Relaxed structures: NiAl

In NiAl, every Al atom was replaced by Cu or Pt. Each began in the structure of NiAl, and the atoms and the lattice relaxed within its symmetry.

NiPt (Pm-3m), unstable to distortion according to a learned potential, relaxed in PBEsol (VASP):
{"group": "Pm-3m", "cell": {"a": 2.943}, "sites": [["Ni", "1b", 0.5, 0.5, 0.5], ["Pt", "1a", 0, 0, 0]]}

NiPt (Pm-3m), held on the lattice of NiAl, spin-polarized, relaxed in PBEsol (VASP):
{"group": "Pm-3m", "cell": {"a": 2.863}, "sites": [["Ni", "1b", 0.5, 0.5, 0.5], ["Pt", "1a", 0, 0, 0]]}
